Relaxed structures: Zn2SeTe

In Zn2SeTe, one Zn atom in 16 was replaced by Ga or Cd. All runs used one cell of 32 atoms, in which the atoms and the lattice relaxed.

Ga substituting for Zn in Zn2SeTe (P-4m2), 1 in 16, relaxed in PBEsol (VASP):
{"group": "Fmm2", "cell": {"a": 16.559, "b": 16.796, "c": 11.684}, "sites": [["Ga", "4a", 0, 0, 0.7688], ["Se", "8c", 0, 0.1224, 0.3747], ["Se", "8c", 0, 0.1334, 0.8774], ["Se", "16e", 0.2496, 0.1249, 0.3737], ["Te", "8d", 0.125, 0, 0.1223], ["Te", "8d", 0.1258, 0, 0.6224], ["Te", "16e", 0.1253, 0.2497, 0.6246], ["Zn", "4a", 0, 0, 0.2582], ["Zn", "8b", 0.25, 0.25, 0.26], ["Zn", "8c", 0, 0.2448, 0.2588], ["Zn", "8d", 0.2493, 0, 0.2596], ["Zn", "16e", 0.1248, 0.1257, 0.4906], ["Zn", "16e", 0.1263, 0.1261, 0.9918]]}

Cd substituting for Zn in Zn2SeTe (P-4m2), 1 in 16, relaxed in PBEsol (VASP):
{"group": "Fmm2", "cell": {"a": 16.652, "b": 16.673, "c": 11.737}, "sites": [["Cd", "4a", 0, 0, 0.7605], ["Se", "8c", 0, 0.1238, 0.3751], ["Se", "8c", 0, 0.1329, 0.8822], ["Se", "16e", 0.2495, 0.1253, 0.8739], ["Te", "8d", 0.124, 0, 0.1241], ["Te", "8d", 0.1312, 0, 0.618], ["Te", "16e", 0.1253, 0.2491, 0.6261], ["Zn", "4a", 0, 0, 0.2588], ["Zn", "8b", 0.25, 0.25, 0.2591], ["Zn", "8c", 0, 0.2474, 0.2591], ["Zn", "8d", 0.2482, 0, 0.259], ["Zn", "16e", 0.1257, 0.126, 0.4889], ["Zn", "16e", 0.1262, 0.1264, 0.9931]]}
